Relaxed structures from a DFT study of interstitial Zn in CdSe (P63mc)

They can include metastable forms and reference structures, such as a clean host or a free molecule. Learned potentials proposed many of the starting structures, and made any amorphous part.

A periodic cell (Cd24Se24Zn), relaxed in HSE06:
49
Lattice="8.6326 0 -7.0431 -4.3163 7.476 -7.0431 4.3163 7.476 7.0431" pbc="T T T"
Zn 4.316 7.47 -12.695
Cd 4.33 4.983 -10.541
Se 4.292 4.997 -7.908
Se 2.178 8.717 -7.916
Se 6.455 8.698 -7.908
Cd 2.132 6.231 -7.034
Cd 6.462 6.211 -7.034
Cd 4.32 9.971 -7.033
Se 4.356 2.507 -4.424
Se 2.186 6.225 -4.391
Se 6.476 6.275 -4.393
Se 0.002 9.94 -4.43
Se 4.294 9.971 -4.391
Se 8.62 9.993 -4.419
Se 8.654 2.602 -4.334
Se -2.067 6.184 -4.328
Se 6.408 13.673 -4.335
Cd 6.49 1.266 -3.509
Cd 0.091 4.93 -3.46
Cd 4.345 4.989 -3.524
Cd 8.634 5.096 -3.458
Cd -2.142 8.727 -3.499
Cd 2.151 8.71 -3.517
Cd 6.467 8.759 -3.52
Cd 4.245 12.431 -3.457
Se 2.203 1.264 -0.931
Se 4.33 4.986 -0.882
Se 2.157 8.69 -0.876
Se 6.453 8.728 -0.879
Se 10.746 8.747 -0.933
Se -0.016 12.383 -0.937
Se 0.002 4.968 -0.826
Se 8.635 4.999 -0.826
Se 4.282 12.451 -0.824
Cd 0.001 2.474 -0.019
Cd 4.339 2.493 -0.03
Cd 2.169 6.206 0.009
Cd 6.468 6.244 0.006
Cd 10.805 6.235 -0.025
Cd -0.005 9.924 -0.018
Cd 4.296 9.953 0.012
Cd 8.611 9.974 -0.025
Cd 2.12 13.703 -0.021
Se 6.456 6.217 2.641
Se 2.168 6.257 2.643
Se 4.355 9.95 2.645
Cd 4.299 4.955 3.478
Cd 6.526 8.713 3.482
Cd 2.158 8.757 3.477

A periodic cell (Cd24Se24Zn, charge +2), relaxed in DD-RSH-CAM:
49
Lattice="8.6326 0 -7.0431 -4.3163 7.476 -7.0431 4.3163 7.476 7.0431" pbc="T T T"
Cd 4.249 7.486 -12.931
Cd 6.481 8.746 -10.516
Se 4.258 4.866 -7.915
Se 2.02 8.673 -7.926
Se 6.379 8.714 -7.915
Cd 8.47 2.743 -7.208
Cd 2.147 6.19 -7.055
Cd 4.193 9.913 -7.086
Cd 6.327 6.234 -7.041
Cd 8.537 9.951 -7.013
Se 6.479 13.697 -4.589
Se 8.528 2.391 -4.477
Se -2.331 6.244 -4.508
Se 4.28 9.912 -4.451
Se 4.169 2.46 -4.385
Se 2.092 6.235 -4.429
Se 6.386 6.153 -4.412
Se 8.584 9.868 -4.375
Se -0.048 9.971 -4.389
Cd -0.041 4.967 -3.635
Cd 4.224 12.38 -3.621
Cd 6.282 1.232 -3.489
Cd 4.217 4.954 -3.516
Cd 8.57 5.004 -3.547
Cd 6.405 8.644 -3.531
Cd 10.729 8.622 -3.476
Cd 2.114 8.719 -3.533
Cd 8.548 12.313 -3.48
Se -0.113 5.138 -1
Se 4.385 12.335 -0.983
Se 4.215 4.909 -0.879
Se 8.556 4.947 -0.899
Se 6.403 8.634 -0.89
Se 2.055 8.739 -0.896
Se 1.947 1.159 -0.804
Se 10.76 8.508 -0.776
Se -0.192 12.512 -0.8
Cd 2.259 13.491 -0.196
Zn 10.55 6.048 -0.104
Cd 4.164 2.43 0.018
Cd 2.112 6.247 -0.041
Cd 6.357 6.166 0.006
Cd 8.552 9.836 0.022
Cd 4.253 9.858 -0.002
Se 2.097 6.17 2.607
Se 6.405 6.212 2.665
Se 4.191 9.941 2.651
Cd 4.245 4.973 3.546
Cd 6.34 8.699 3.544

A periodic cell (Cd24Se24Zn, charge +1, net moment 1 μB), relaxed in DD-RSH-CAM:
49
Lattice="8.6326 0 -7.0431 -4.3163 7.476 -7.0431 4.3163 7.476 7.0431" pbc="T T T"
Zn 4.326 7.506 -12.439
Se 4.294 4.995 -7.869
Se 2.149 8.739 -7.874
Se 6.465 8.731 -7.871
Cd 2.137 6.246 -7.024
Cd 6.455 6.237 -7.025
Cd 4.309 9.981 -7.025
Se 4.3 2.54 -4.41
Se 8.642 2.484 -4.389
Se 6.47 6.248 -4.391
Se -2.187 6.277 -4.385
Se 2.15 6.275 -4.39
Se 0.038 10.005 -4.412
Se 4.339 10.006 -4.391
Se 8.635 9.964 -4.407
Se 6.526 13.758 -4.395
Cd 2.155 1.28 -3.541
Cd 0.053 4.98 -3.504
Cd 4.305 5.025 -3.52
Cd 8.636 5.071 -3.502
Cd 6.477 8.736 -3.515
Cd 2.186 8.761 -3.513
Cd 4.28 12.471 -3.505
Cd 6.387 1.333 -3.432
Cd -2.051 8.808 -3.428
Cd 8.643 12.373 -3.426
Se 2.161 1.269 -0.893
Se -0.019 5.026 -0.875
Se 4.305 5 -0.883
Se 8.597 4.981 -0.875
Se 2.153 8.726 -0.878
Se 6.456 8.735 -0.88
Se 10.763 8.739 -0.895
Se -0.011 12.445 -0.898
Se 4.326 12.461 -0.875
Cd -0.015 2.54 -0.084
Cd 10.753 6.219 -0.084
Cd 2.169 13.699 -0.08
Cd 4.301 2.523 -0.009
Cd 2.159 6.242 -0.008
Cd 6.447 6.252 -0.011
Cd 0.01 9.967 -0.002
Cd 4.302 9.965 -0.005
Cd 8.606 9.963 -0.006
Se 2.169 6.236 2.636
Se 6.493 6.269 2.632
Se 4.308 9.995 2.638
Cd 4.34 5.017 3.5
Cd 2.165 8.729 3.501

A periodic cell (Cd24Se24Zn), relaxed in DD-RSH-CAM:
49
Lattice="8.6326 0 -7.0431 -4.3163 7.476 -7.0431 4.3163 7.476 7.0431" pbc="T T T"
Zn 4.317 7.47 -12.69
Cd 4.33 4.977 -10.536
Se 4.292 4.998 -7.905
Se 2.179 8.717 -7.913
Se 6.455 8.697 -7.905
Cd 2.132 6.231 -7.033
Cd 6.461 6.212 -7.033
Cd 4.32 9.971 -7.031
Se 4.355 2.509 -4.427
Se 2.187 6.225 -4.391
Se 6.476 6.275 -4.392
Se 0.004 9.94 -4.432
Se 4.294 9.97 -4.39
Se 8.619 9.991 -4.421
Se 8.653 2.6 -4.334
Se -2.069 6.185 -4.328
Se 6.41 13.674 -4.334
Cd 6.485 1.269 -3.504
Cd 0.091 4.93 -3.461
Cd 4.345 4.989 -3.524
Cd 8.634 5.096 -3.459
Cd -2.137 8.73 -3.495
Cd 2.151 8.71 -3.517
Cd 6.466 8.759 -3.52
Cd 4.245 12.43 -3.458
Se 2.203 1.265 -0.931
Se 4.33 4.986 -0.883
Se 2.158 8.69 -0.876
Se 6.453 8.728 -0.88
Se 10.746 8.748 -0.933
Se -0.016 12.382 -0.937
Se 0.002 4.975 -0.828
Se 8.629 4.997 -0.828
Se 4.288 12.447 -0.825
Cd 0.002 2.482 -0.023
Cd 4.34 2.494 -0.032
Cd 2.171 6.207 0.009
Cd 6.467 6.245 0.006
Cd 10.799 6.231 -0.03
Cd -0.004 9.923 -0.02
Cd 4.296 9.952 0.012
Cd 8.61 9.974 -0.026
Cd 2.126 13.7 -0.025
Se 6.455 6.217 2.641
Se 2.168 6.258 2.643
Se 4.355 9.95 2.646
Cd 4.299 4.954 3.476
Cd 6.527 8.713 3.481
Cd 2.157 8.758 3.477
